Relaxed structures: Si

One point defect at a time was put into pure Si: Si vacancy; Cu interstitial; F interstitial. The perfect cell has 32 atoms. Its lattice was held, and the atoms relaxed.

A neutral Cu interstitial in Si (Fd-3m), 32-atom cell, spin-polarized, relaxed in PBE (VASP):
{"group": "I-43m", "cell": {"a": 10.937}, "sites": [["Cu", "2a", 0, 0, 0], ["Si", "8c", 0.1286, 0.1286, 0.1286], ["Si", "8c", 0.2468, 0.2468, 0.7532], ["Si", "12d", 0, 0.25, 0.5], ["Si", "12e", 0, 0, 0.2511], ["Si", "24g", 0.1243, 0.3755, 0.3755]]}
